Relaxed structures from a DFT study of S on O's site in TiO2 (P42/mnm)

They can include metastable forms and reference structures, such as a clean host or a free molecule. Learned potentials proposed many of the starting structures, and made any amorphous part.

A periodic cell (O51STi26), relaxed in HSE06:
78
Lattice="9.1927 0 -2.9531 0 4.5963 -8.8593 4.5963 9.1927 0" pbc="T T T"
O 8.23 5.414 -10.318
Ti 6.872 6.924 -10.341
O 10.122 8.335 -10.311
O 8.287 10.068 -10.33
Ti 11.388 11.424 -10.277
O 10.089 12.856 -10.322
Ti 9.321 4.636 -8.865
Ti 4.592 4.691 -8.854
S 1.532 5.74 -8.872
O 6.023 5.996 -8.854
O 10.62 6.002 -8.859
O 3.228 7.85 -8.856
O 7.805 7.764 -8.872
O 6.018 10.59 -8.863
O 12.35 12.33 -8.86
O 7.772 12.417 -8.861
Ti 9.113 9.196 -8.814
Ti 4.683 9.258 -8.843
O 10.585 10.562 -8.827
O 5.506 3.686 -7.389
O 8.304 5.47 -7.387
Ti 6.901 6.878 -7.364
O 5.511 8.29 -7.387
O 10.082 8.28 -7.382
O 3.711 10.047 -7.363
O 8.301 10.075 -7.376
O 12.922 10.075 -7.374
Ti 11.53 11.535 -7.408
Ti 6.881 11.571 -7.382
O 3.846 5.549 -7.331
Ti 2.36 7.156 -7.312
O 5.413 12.79 -7.342
O 3.197 3.203 -5.941
O 7.81 3.165 -5.9
Ti 4.589 4.57 -5.946
Ti 9.15 4.551 -5.949
O 6.049 5.998 -5.891
O 10.587 5.959 -5.924
O 7.802 7.773 -5.908
Ti 4.638 9.249 -5.893
Ti 9.267 9.194 -5.91
O 6.034 10.57 -5.91
O 10.593 10.585 -5.894
O 3.255 7.806 -5.799
O 10.124 3.732 -4.454
Ti 11.415 6.803 -4.467
Ti 6.911 6.916 -4.468
Ti 2.328 2.202 -4.416
Ti 6.831 2.304 -4.425
O 0.886 3.684 -4.444
O 5.54 3.698 -4.429
O 3.734 5.486 -4.431
O 8.3 5.473 -4.429
Ti 2.333 6.894 -4.394
O 5.522 8.293 -4.408
O 10.1 8.257 -4.441
O 12.84 10.011 -4.447
O 8.316 10.06 -4.436
O 3.254 3.204 -3.078
O 1.431 1.412 -2.969
O 6.037 1.376 -2.97
Ti 4.659 4.681 -2.979
O 6.035 5.982 -2.962
O 12.318 7.631 -2.95
O 7.822 3.154 -2.948
Ti 9.119 4.63 -2.943
O 10.552 5.945 -2.948
O 3.168 7.747 -2.941
O 7.798 7.795 -2.932
Ti 13.425 9.066 -2.943
Ti 4.645 9.201 -2.947
Ti 9.202 9.168 -2.926
O 3.85 0.948 -1.53
Ti 2.401 2.572 -1.543
O 5.508 3.684 -1.48
O 3.707 5.449 -1.496
Ti 6.857 6.98 -1.483
O 5.412 8.187 -1.522

A periodic cell (O51STi26, charge +6), relaxed in DD-RSH-CAM:
78
Lattice="9.1927 0 -2.9531 0 4.5963 -8.8593 4.5963 9.1927 0" pbc="T T T"
O 8.357 5.431 -10.401
O 10.07 8.238 -10.372
Ti 7.106 6.791 -10.338
O 8.281 10.051 -10.298
O 10.114 12.831 -10.327
Ti 11.434 11.433 -10.184
O 5.805 6.121 -8.985
O 10.61 6.016 -8.888
O 7.796 7.735 -8.854
Ti 4.666 4.438 -8.823
Ti 9.284 4.576 -8.836
O 3.337 7.772 -8.833
Ti 9.222 9.107 -8.804
Ti 4.622 9.423 -8.799
O 10.571 10.545 -8.806
O 6.01 10.655 -8.83
O 7.818 12.335 -8.84
O 12.365 12.316 -8.831
Ti 4.474 13.401 -8.78
O 8.247 5.441 -7.456
O 3.648 5.484 -7.414
Ti 6.763 7.02 -7.4
O 10.06 8.274 -7.35
O 5.517 8.393 -7.354
O 8.298 10.057 -7.366
Ti 7.005 11.444 -7.359
O 5.512 12.867 -7.386
O 5.467 3.707 -7.335
Ti 11.351 6.846 -7.348
O 12.891 10.041 -7.326
O 3.7 10.103 -7.332
Ti 11.528 11.418 -7.303
Ti 2.463 7.068 -7.245
Ti 8.984 4.622 -6.027
Ti 4.56 4.731 -5.974
O 3.197 3.202 -5.853
O 7.687 3.21 -5.892
O 10.534 5.936 -5.893
O 5.977 6.033 -5.932
O 3.191 7.814 -5.869
O 7.765 7.764 -5.925
Ti 9.164 9.23 -5.852
Ti 4.706 9.355 -5.867
O 6.038 10.639 -5.84
O 10.587 10.581 -5.818
O 9.855 3.39 -4.475
Ti 6.976 6.847 -4.483
Ti 2.42 2.408 -4.406
Ti 6.626 2.5 -4.378
O 0.895 3.723 -4.407
O 5.454 3.822 -4.427
O 3.655 5.542 -4.438
O 8.297 5.45 -4.434
Ti 11.315 6.746 -4.399
O 5.492 8.293 -4.425
O 10.062 8.256 -4.428
O 8.267 10.055 -4.391
O 8.666 1.162 -4.333
Ti 4.513 8.906 -3.055
Ti 4.567 4.868 -2.979
O 10.545 5.904 -2.951
O 7.807 7.731 -2.957
Ti 9.206 9.055 -2.969
O 1.242 1.467 -2.863
O 5.834 1.504 -2.855
O 3.36 3.179 -2.927
O 7.703 3.205 -2.928
O 5.996 6.054 -2.944
O 3.127 7.746 -2.919
O 12.303 7.712 -2.943
Ti 9.086 4.641 -2.83
O 3.68 0.688 -1.466
S 0.872 1.907 -1.466
O 5.441 3.778 -1.451
Ti 6.916 6.944 -1.48
O 5.47 8.283 -1.452
Ti 4.141 2.435 -1.426
O 3.681 5.55 -1.449

A periodic cell (O51STi26, charge +5, net moment 1 μB), relaxed in DD-RSH-CAM:
78
Lattice="9.1927 0 -2.9531 0 4.5963 -8.8593 4.5963 9.1927 0" pbc="T T T"
O 8.319 5.446 -10.383
O 10.091 8.246 -10.375
Ti 7.092 6.832 -10.336
O 8.272 10.045 -10.303
O 10.127 12.834 -10.325
Ti 11.459 11.416 -10.199
O 5.809 6.117 -8.971
Ti 9.321 4.548 -8.894
O 10.623 6.021 -8.898
O 7.79 7.743 -8.856
Ti 4.67 4.452 -8.817
O 3.383 7.78 -8.792
Ti 9.217 9.14 -8.816
Ti 4.599 9.425 -8.774
O 10.57 10.552 -8.811
O 6.003 10.662 -8.846
O 7.821 12.34 -8.844
O 12.375 12.319 -8.847
O 8.231 5.452 -7.456
O 0.911 3.719 -7.425
O 3.668 5.479 -7.403
Ti 6.776 7.002 -7.404
O 10.056 8.268 -7.364
O 8.281 10.058 -7.382
Ti 6.94 11.496 -7.4
O 5.506 3.717 -7.345
Ti 11.345 6.846 -7.335
O 5.535 8.393 -7.341
O 3.703 10.09 -7.321
O 12.875 10.058 -7.338
Ti 11.523 11.452 -7.326
Ti 2.484 7.069 -7.211
Ti 8.967 4.647 -6.042
O 3.21 3.201 -5.885
O 7.741 3.164 -5.877
Ti 4.601 4.703 -5.941
O 10.522 5.939 -5.904
O 5.973 6.046 -5.921
O 7.762 7.772 -5.923
Ti 9.137 9.24 -5.883
O 10.545 10.601 -5.876
O 3.218 7.81 -5.839
Ti 4.756 9.288 -5.801
O 6.038 10.652 -5.848
Ti 2.428 2.399 -4.463
O 9.994 3.546 -4.483
Ti 6.938 6.906 -4.47
Ti 6.709 2.363 -4.4
O 0.901 3.739 -4.432
O 5.503 3.783 -4.435
O 3.671 5.51 -4.439
O 8.278 5.457 -4.438
Ti 11.327 6.719 -4.397
O 5.496 8.34 -4.369
O 10.074 8.261 -4.436
O 12.795 9.987 -4.376
O 8.264 10.052 -4.402
O 3.38 3.167 -2.958
O 7.759 3.153 -2.962
Ti 4.62 4.82 -3.009
O 7.814 7.74 -2.953
Ti 13.519 8.931 -2.985
Ti 9.246 9.039 -2.975
O 1.216 1.54 -2.862
O 10.536 5.909 -2.95
O 6.001 6.06 -2.937
O 3.12 7.705 -2.937
O 12.307 7.659 -2.942
Ti 4.357 9.031 -2.936
O 5.81 1.503 -2.839
Ti 9.064 4.654 -2.839
O 3.69 0.679 -1.461
S 1.325 2.143 -1.491
O 5.457 3.75 -1.462
O 3.678 5.509 -1.46
Ti 6.864 7.003 -1.489
Ti 4.123 2.43 -1.437
O 5.478 8.327 -1.45

A periodic cell (O51STi26, charge +4), relaxed in DD-RSH-CAM:
78
Lattice="9.1927 0 -2.9531 0 4.5963 -8.8593 4.5963 9.1927 0" pbc="T T T"
O 8.305 5.46 -10.373
O 10.078 8.237 -10.35
Ti 7.021 6.821 -10.33
O 8.283 10.041 -10.312
O 10.125 12.83 -10.323
Ti 11.475 11.414 -10.202
Ti 9.303 4.578 -8.883
O 5.894 6.044 -8.895
O 10.615 6.013 -8.865
O 7.765 7.755 -8.867
Ti 4.702 4.465 -8.811
Ti 9.19 9.149 -8.834
Ti 4.627 9.393 -8.768
O 10.574 10.548 -8.819
O 6.011 10.645 -8.848
O 7.822 12.343 -8.845
O 12.365 12.329 -8.843
O 3.335 7.816 -8.708
O 0.911 3.734 -7.42
O 3.668 5.475 -7.394
O 8.263 5.453 -7.419
Ti 6.802 6.963 -7.398
O 10.048 8.268 -7.364
O 8.277 10.062 -7.378
Ti 6.932 11.53 -7.398
O 5.494 3.7 -7.337
Ti 11.353 6.874 -7.297
O 5.54 8.371 -7.337
O 3.721 10.101 -7.322
O 12.879 10.061 -7.347
Ti 11.519 11.444 -7.329
Ti 2.461 7.053 -7.186
Ti 9.009 4.597 -6.005
O 3.193 3.198 -5.882
O 7.74 3.158 -5.887
Ti 4.586 4.69 -5.929
O 10.546 5.937 -5.891
O 5.979 6.034 -5.91
O 7.772 7.766 -5.909
Ti 9.129 9.244 -5.894
O 6.024 10.637 -5.87
O 10.541 10.596 -5.882
O 3.211 7.814 -5.829
Ti 4.752 9.264 -5.811
Ti 2.374 2.367 -4.459
Ti 6.944 6.898 -4.466
Ti 6.723 2.349 -4.393
O 9.97 3.557 -4.442
O 0.885 3.715 -4.439
O 5.508 3.775 -4.437
O 3.692 5.527 -4.439
O 8.288 5.455 -4.431
Ti 11.361 6.723 -4.386
O 5.506 8.336 -4.372
O 10.075 8.254 -4.436
O 8.26 10.042 -4.396
O 12.776 9.978 -4.394
O 3.338 3.227 -3.063
Ti 4.627 4.803 -3.012
Ti 9.264 9.041 -2.988
Ti 13.533 8.981 -2.992
O 5.861 1.45 -2.888
O 7.727 3.161 -2.939
Ti 9.09 4.619 -2.865
O 10.551 5.913 -2.942
O 6.012 6.041 -2.93
O 3.134 7.721 -2.93
O 7.815 7.74 -2.948
O 12.323 7.684 -2.937
Ti 4.395 9.075 -2.93
O 1.211 1.521 -2.84
O 3.717 0.695 -1.452
Ti 3.835 2.47 -1.457
O 5.348 3.674 -1.455
O 3.684 5.501 -1.453
Ti 6.875 6.996 -1.486
S 1.428 2.139 -1.43
O 5.477 8.315 -1.446

A periodic cell (O51STi26, charge +3, net moment 1 μB), relaxed in DD-RSH-CAM:
78
Lattice="9.1927 0 -2.9531 0 4.5963 -8.8593 4.5963 9.1927 0" pbc="T T T"
S 10.092 6.594 -11.45
O 10.063 7.943 -10.658
O 8.278 5.452 -10.328
Ti 6.821 6.98 -10.35
O 8.325 10.039 -10.331
O 10.067 12.868 -10.341
Ti 11.433 11.338 -10.235
Ti 4.737 4.56 -8.873
Ti 9.348 4.749 -8.859
O 6.008 5.992 -8.864
O 3.279 7.75 -8.891
O 7.78 7.786 -8.868
O 10.566 10.486 -8.854
O 6.006 10.62 -8.86
O 12.324 12.29 -8.878
O 7.809 12.38 -8.862
Ti 4.692 9.241 -8.834
Ti 9.005 9.263 -8.707
O 0.888 3.736 -7.436
O 5.515 3.674 -7.388
O 3.786 5.453 -7.38
O 8.325 5.483 -7.431
Ti 6.949 6.817 -7.373
O 5.457 8.286 -7.365
O 10.042 8.298 -7.379
O 3.695 10.05 -7.381
O 8.26 10.088 -7.358
Ti 11.548 11.491 -7.39
Ti 6.882 11.627 -7.424
Ti 2.822 6.937 -7.278
Ti 11.456 6.972 -7.333
O 12.942 10.1 -7.334
Ti 9.198 4.451 -5.95
O 3.195 3.192 -5.921
O 7.793 3.15 -5.91
O 1.508 6.017 -5.887
O 6.02 6 -5.914
O 10.593 5.991 -5.935
O 7.774 7.781 -5.915
Ti 4.668 9.249 -5.894
O 6.002 10.625 -5.93
O 10.576 10.574 -5.891
Ti 4.654 4.508 -5.84
O 3.243 7.879 -5.779
Ti 9.272 9.176 -5.824
Ti 2.294 2.22 -4.497
O 0.888 3.689 -4.474
O 10.11 3.756 -4.492
O 8.265 5.489 -4.488
Ti 11.419 6.746 -4.472
Ti 6.86 6.975 -4.494
Ti 6.856 2.241 -4.405
O 5.514 3.706 -4.42
O 3.762 5.5 -4.444
O 5.521 8.338 -4.404
O 10.061 8.27 -4.409
O 12.834 10.01 -4.412
O 8.285 10.066 -4.427
Ti 9.051 4.755 -3.063
O 3.25 3.228 -3.045
O 7.752 3.177 -2.974
Ti 4.65 4.757 -2.973
O 5.982 1.394 -2.942
O 1.451 1.454 -2.925
O 10.54 5.928 -2.947
O 6.01 6.037 -2.935
O 12.288 7.667 -2.94
O 3.183 7.76 -2.908
O 7.792 7.779 -2.943
Ti 13.488 8.919 -2.95
Ti 4.593 9.238 -2.921
Ti 9.168 9.173 -2.919
Ti 2.527 2.438 -1.667
O 3.695 0.906 -1.47
O 5.502 3.727 -1.477
O 3.688 5.466 -1.477
Ti 6.893 6.98 -1.488
O 5.488 8.337 -1.403

A periodic cell (O51STi26, charge +2), relaxed in DD-RSH-CAM:
78
Lattice="9.1927 0 -2.9531 0 4.5963 -8.8593 4.5963 9.1927 0" pbc="T T T"
O 10.101 7.778 -10.823
Ti 6.868 6.949 -10.354
O 8.19 5.414 -10.286
O 8.345 10.013 -10.334
Ti 11.443 11.343 -10.255
O 10.068 12.868 -10.329
Ti 9.291 4.757 -8.853
O 5.985 6.015 -8.851
O 3.344 7.791 -8.887
O 7.782 7.785 -8.871
O 10.57 10.485 -8.859
O 6.029 10.624 -8.863
O 12.325 12.29 -8.864
O 7.803 12.393 -8.853
Ti 4.745 4.559 -8.849
O 10.671 6.024 -8.841
Ti 4.72 9.242 -8.835
S 1.074 6.4 -8.727
Ti 8.998 9.284 -8.684
O 0.845 3.713 -7.406
O 5.509 3.68 -7.379
O 3.783 5.476 -7.38
O 8.301 5.498 -7.425
Ti 6.923 6.843 -7.369
O 5.488 8.31 -7.352
O 10.031 8.307 -7.38
O 3.713 10.059 -7.378
Ti 11.557 11.485 -7.391
Ti 6.857 11.647 -7.395
Ti 2.764 6.962 -7.3
Ti 11.445 6.951 -7.342
O 8.245 10.099 -7.338
O 12.936 10.093 -7.332
O 3.186 3.214 -5.928
O 7.778 3.151 -5.905
Ti 9.195 4.48 -5.933
O 6.018 6.009 -5.906
O 10.576 6.014 -5.935
O 7.776 7.779 -5.9
Ti 4.67 9.262 -5.874
O 6.001 10.631 -5.92
O 10.562 10.58 -5.9
Ti 4.625 4.533 -5.845
O 3.211 7.892 -5.792
Ti 9.252 9.177 -5.812
Ti 2.271 2.257 -4.451
O 0.869 3.697 -4.47
O 10.127 3.8 -4.529
O 8.263 5.471 -4.462
Ti 11.457 6.768 -4.474
Ti 6.868 6.952 -4.474
Ti 6.842 2.244 -4.418
O 5.505 3.72 -4.426
O 3.753 5.522 -4.449
O 5.511 8.324 -4.4
O 10.061 8.27 -4.403
O 12.8 10.002 -4.437
O 8.288 10.069 -4.418
O 3.232 3.259 -3.078
Ti 9.106 4.687 -3.062
O 7.746 3.153 -2.987
Ti 4.646 4.732 -2.967
O 1.451 1.445 -2.94
O 5.969 1.395 -2.943
O 10.561 5.907 -2.929
O 6.008 6.046 -2.924
O 12.269 7.678 -2.94
O 3.181 7.753 -2.904
O 7.79 7.783 -2.932
Ti 13.475 8.984 -2.907
Ti 4.622 9.232 -2.899
Ti 9.187 9.177 -2.928
Ti 2.587 2.427 -1.607
O 3.705 0.908 -1.467
O 5.509 3.733 -1.495
O 3.698 5.473 -1.471
Ti 6.91 6.975 -1.476
O 5.49 8.361 -1.39

A periodic cell (O51STi26, charge +1, net moment 1 μB), relaxed in DD-RSH-CAM:
78
Lattice="9.1927 0 -2.9531 0 4.5963 -8.8593 4.5963 9.1927 0" pbc="T T T"
O 8.248 5.405 -10.345
Ti 6.876 6.919 -10.348
O 10.143 8.295 -10.329
O 8.302 10.05 -10.33
Ti 11.379 11.401 -10.255
O 10.072 12.867 -10.33
Ti 4.646 4.669 -8.858
Ti 9.335 4.678 -8.87
S 1.43 5.839 -8.876
O 6.021 6 -8.859
O 3.249 7.837 -8.857
O 7.807 7.752 -8.874
O 6.019 10.6 -8.867
O 12.33 12.311 -8.867
O 7.765 12.419 -8.868
O 10.641 6.023 -8.848
Ti 9.123 9.172 -8.821
Ti 4.683 9.261 -8.845
O 10.578 10.551 -8.818
O 5.499 3.708 -7.383
O 3.769 5.539 -7.378
O 8.31 5.46 -7.39
Ti 6.9 6.89 -7.366
O 5.512 8.299 -7.381
O 10.079 8.279 -7.37
O 3.704 10.034 -7.358
O 8.303 10.063 -7.387
O 12.935 10.084 -7.359
Ti 11.532 11.526 -7.401
Ti 6.912 11.562 -7.402
O 5.43 12.822 -7.37
Ti 2.454 7.181 -7.259
O 3.196 3.207 -5.955
Ti 9.139 4.537 -5.951
O 7.806 3.154 -5.898
Ti 4.579 4.584 -5.933
O 6.03 6.012 -5.904
O 10.584 5.952 -5.918
O 7.797 7.765 -5.908
Ti 9.255 9.197 -5.906
Ti 4.661 9.262 -5.882
O 6.031 10.587 -5.926
O 10.594 10.582 -5.891
O 3.265 7.823 -5.767
Ti 2.304 2.218 -4.452
O 0.884 3.692 -4.458
Ti 11.391 6.782 -4.453
Ti 6.908 6.919 -4.469
Ti 6.826 2.289 -4.426
O 5.53 3.711 -4.448
O 10.145 3.699 -4.444
O 3.742 5.496 -4.435
O 8.304 5.45 -4.435
Ti 2.322 6.898 -4.351
O 5.526 8.309 -4.4
O 10.077 8.262 -4.423
O 12.853 10.001 -4.412
O 8.308 10.062 -4.438
O 3.263 3.219 -3.106
O 1.45 1.437 -2.983
O 6.005 1.393 -2.96
O 7.811 3.143 -2.953
Ti 9.134 4.607 -2.954
Ti 4.682 4.693 -2.982
O 6.037 5.996 -2.961
O 10.541 5.934 -2.947
O 12.285 7.605 -2.942
O 3.162 7.743 -2.916
O 7.793 7.789 -2.937
Ti 13.434 8.96 -2.934
Ti 4.648 9.222 -2.933
Ti 9.181 9.174 -2.94
Ti 2.485 2.59 -1.595
O 3.771 0.941 -1.489
O 5.509 3.695 -1.485
O 3.702 5.437 -1.497
Ti 6.882 6.962 -1.484
O 5.432 8.217 -1.492

A periodic cell (O51STi26), relaxed in DD-RSH-CAM:
78
Lattice="9.1927 0 -2.9531 0 4.5963 -8.8593 4.5963 9.1927 0" pbc="T T T"
O 8.231 5.407 -10.323
Ti 6.872 6.917 -10.339
O 10.122 8.337 -10.31
O 8.293 10.061 -10.332
Ti 11.39 11.423 -10.274
O 10.089 12.858 -10.323
Ti 9.307 4.633 -8.862
Ti 4.597 4.678 -8.856
S 1.519 5.746 -8.87
O 6.024 6 -8.853
O 10.622 6.009 -8.86
O 7.803 7.762 -8.872
O 3.224 7.852 -8.858
O 6.015 10.6 -8.862
O 12.345 12.327 -8.857
O 7.766 12.411 -8.861
Ti 9.123 9.192 -8.82
Ti 4.675 9.252 -8.843
O 10.583 10.566 -8.825
O 5.506 3.69 -7.388
O 8.305 5.472 -7.387
Ti 6.901 6.88 -7.366
O 5.511 8.296 -7.385
O 10.079 8.285 -7.379
O 3.715 10.049 -7.362
O 8.303 10.07 -7.377
O 12.926 10.075 -7.374
Ti 11.522 11.525 -7.402
Ti 6.884 11.561 -7.382
O 3.848 5.541 -7.336
Ti 2.371 7.152 -7.308
O 5.409 12.791 -7.335
O 3.194 3.2 -5.939
O 7.807 3.163 -5.901
Ti 4.594 4.573 -5.944
Ti 9.154 4.557 -5.946
O 6.05 6.002 -5.892
O 10.588 5.966 -5.926
O 7.8 7.773 -5.908
Ti 4.64 9.246 -5.891
Ti 9.255 9.196 -5.909
O 6.037 10.576 -5.906
O 10.595 10.589 -5.894
O 3.251 7.809 -5.802
O 10.124 3.737 -4.458
Ti 11.416 6.807 -4.466
Ti 6.915 6.912 -4.464
Ti 2.328 2.215 -4.419
Ti 6.84 2.302 -4.429
O 0.885 3.691 -4.444
O 5.535 3.701 -4.43
O 3.74 5.485 -4.431
O 8.304 5.469 -4.429
Ti 2.326 6.89 -4.402
O 5.521 8.297 -4.411
O 10.094 8.261 -4.44
O 12.84 10.001 -4.443
O 8.318 10.062 -4.435
O 3.253 3.21 -3.074
O 1.434 1.418 -2.97
O 6.038 1.385 -2.97
Ti 4.662 4.673 -2.978
O 6.036 5.989 -2.964
Ti 4.641 9.199 -2.95
O 7.815 3.155 -2.948
Ti 9.133 4.623 -2.944
O 10.555 5.95 -2.947
O 12.305 7.634 -2.947
O 3.161 7.74 -2.942
O 7.793 7.794 -2.934
Ti 13.44 9.049 -2.946
Ti 9.203 9.172 -2.927
Ti 2.405 2.567 -1.551
O 3.852 0.943 -1.525
O 5.509 3.693 -1.478
O 3.713 5.453 -1.495
Ti 6.864 6.967 -1.485
O 5.411 8.188 -1.527

A periodic cell (O51STi26, charge +4), relaxed in r2SCAN:
78
Lattice="9.1927 0 -2.9531 0 4.5963 -8.8593 4.5963 9.1927 0" pbc="T T T"
O 8.293 5.48 -10.37
O 10.078 8.215 -10.362
Ti 7.008 6.864 -10.33
O 8.266 10.048 -10.309
O 10.151 12.844 -10.333
Ti 11.488 11.417 -10.22
Ti 9.282 4.579 -8.883
O 10.599 6.007 -8.868
O 5.841 6.065 -8.918
O 7.773 7.766 -8.856
O 5.996 10.652 -8.851
Ti 4.696 4.457 -8.818
Ti 9.187 9.156 -8.839
Ti 4.624 9.388 -8.778
O 10.565 10.549 -8.818
O 7.858 12.32 -8.839
O 12.39 12.354 -8.846
O 3.339 7.814 -8.722
O 0.936 3.751 -7.432
O 3.633 5.463 -7.414
O 8.234 5.463 -7.424
Ti 6.807 6.935 -7.399
O 10.056 8.267 -7.36
O 8.256 10.064 -7.385
Ti 6.928 11.531 -7.381
O 5.519 3.7 -7.328
Ti 11.361 6.874 -7.305
O 5.543 8.363 -7.346
O 3.709 10.1 -7.31
O 12.88 10.072 -7.349
Ti 11.517 11.454 -7.335
Ti 2.447 7.037 -7.208
Ti 9.025 4.595 -5.995
O 3.207 3.197 -5.871
O 7.752 3.16 -5.872
Ti 4.563 4.677 -5.926
O 10.536 5.926 -5.889
O 5.955 6.03 -5.907
O 7.784 7.764 -5.92
Ti 9.122 9.234 -5.899
O 6.006 10.637 -5.876
O 10.523 10.591 -5.896
O 3.227 7.82 -5.827
Ti 4.739 9.24 -5.819
Ti 6.933 6.896 -4.467
Ti 2.355 2.348 -4.436
Ti 6.723 2.33 -4.4
O 10.003 3.555 -4.428
O 0.889 3.701 -4.428
O 5.503 3.768 -4.44
O 3.668 5.535 -4.444
O 8.284 5.459 -4.43
Ti 11.366 6.738 -4.386
O 5.528 8.329 -4.356
O 10.1 8.26 -4.45
O 8.229 10.036 -4.39
O 12.752 10.01 -4.392
O 3.334 3.222 -3.039
O 7.733 3.175 -2.958
Ti 4.619 4.795 -3.01
O 7.844 7.722 -2.959
Ti 9.254 9.046 -2.987
Ti 13.566 9.02 -2.987
O 5.802 1.479 -2.865
Ti 9.099 4.614 -2.882
O 10.55 5.917 -2.923
O 6.005 6.038 -2.928
O 3.149 7.723 -2.922
O 12.353 7.693 -2.941
Ti 4.415 9.093 -2.926
O 1.22 1.514 -2.822
O 3.644 0.638 -1.453
Ti 3.899 2.421 -1.454
O 5.398 3.696 -1.459
O 3.674 5.501 -1.456
Ti 6.892 6.988 -1.482
S 1.452 2.124 -1.397
O 5.509 8.34 -1.446
